Relaxed structures: MnB2

In MnB2, one Mn atom in 8 was replaced by Ti, V or Cr. All runs used one cell of 24 atoms, in which the atoms and the lattice relaxed.

MnB2 (P6/mmm), spin-polarized, relaxed in revTPSS (VASP):
{"group": "P6/mmm", "cell": {"a": 2.99, "c": 2.91}, "sites": [["B", "2d", "1/3", "2/3", 0.5], ["Mn", "1a", 0, 0, 0]]}

Ti substituting for Mn in MnB2 (P6/mmm), 1 in 8, spin-polarized, relaxed in PBEsol (Quantum ESPRESSO):
{"group": "P6/mmm", "cell": {"a": 5.962, "c": 5.888}, "sites": [["B", "4h", "1/3", "2/3", 0.2529], ["B", "12o", 0.1675, 0.3349, 0.2534], ["Mn", "1b", 0, 0, 0.5], ["Mn", "3f", 0, 0.5, 0], ["Mn", "3g", 0, 0.5, 0.5], ["Ti", "1a", 0, 0, 0]]}

Ti substituting for Mn in MnB2 (P6/mmm), 1 in 8, spin-polarized, relaxed in revTPSS (VASP):
{"group": "P6/mmm", "cell": {"a": 5.97, "c": 5.927}, "sites": [["B", "4h", "1/3", "2/3", 0.2524], ["B", "12o", 0.1675, 0.335, 0.2534], ["Mn", "1b", 0, 0, 0.5], ["Mn", "3f", 0, 0.5, 0], ["Mn", "3g", 0, 0.5, 0.5], ["Ti", "1a", 0, 0, 0]]}

V substituting for Mn in MnB2 (P6/mmm), 1 in 8, spin-polarized, relaxed in PBEsol (Quantum ESPRESSO):
{"group": "P6/mmm", "cell": {"a": 5.971, "c": 5.805}, "sites": [["B", "4h", "1/3", "2/3", 0.2532], ["B", "12o", 0.167, 0.3339, 0.2505], ["Mn", "1b", 0, 0, 0.5], ["Mn", "3f", 0, 0.5, 0], ["Mn", "3g", 0, 0.5, 0.5], ["V", "1a", 0, 0, 0]]}

V substituting for Mn in MnB2 (P6/mmm), 1 in 8, spin-polarized, relaxed in revTPSS (VASP):
{"group": "P6/mmm", "cell": {"a": 5.981, "c": 5.841}, "sites": [["B", "4h", "1/3", "2/3", 0.2533], ["B", "12o", 0.167, 0.3339, 0.2501], ["Mn", "1b", 0, 0, 0.5], ["Mn", "3f", 0, 0.5, 0], ["Mn", "3g", 0, 0.5, 0.5], ["V", "1a", 0, 0, 0]]}

Cr substituting for Mn in MnB2 (P6/mmm), 1 in 8, spin-polarized, relaxed in PBEsol (Quantum ESPRESSO):
{"group": "P6/mmm", "cell": {"a": 5.98, "c": 5.771}, "sites": [["B", "4h", "1/3", "2/3", 0.251], ["B", "12o", 0.1666, 0.3333, 0.2495], ["Cr", "1a", 0, 0, 0], ["Mn", "1b", 0, 0, 0.5], ["Mn", "3f", 0, 0.5, 0], ["Mn", "3g", 0, 0.5, 0.5]]}

Cr substituting for Mn in MnB2 (P6/mmm), 1 in 8, spin-polarized, relaxed in revTPSS (VASP):
{"group": "P6/mmm", "cell": {"a": 5.985, "c": 5.817}, "sites": [["B", "4h", "1/3", "2/3", 0.2509], ["B", "12o", 0.1666, 0.3332, 0.2495], ["Cr", "1a", 0, 0, 0], ["Mn", "1b", 0, 0, 0.5], ["Mn", "3f", 0, 0.5, 0], ["Mn", "3g", 0, 0.5, 0.5]]}
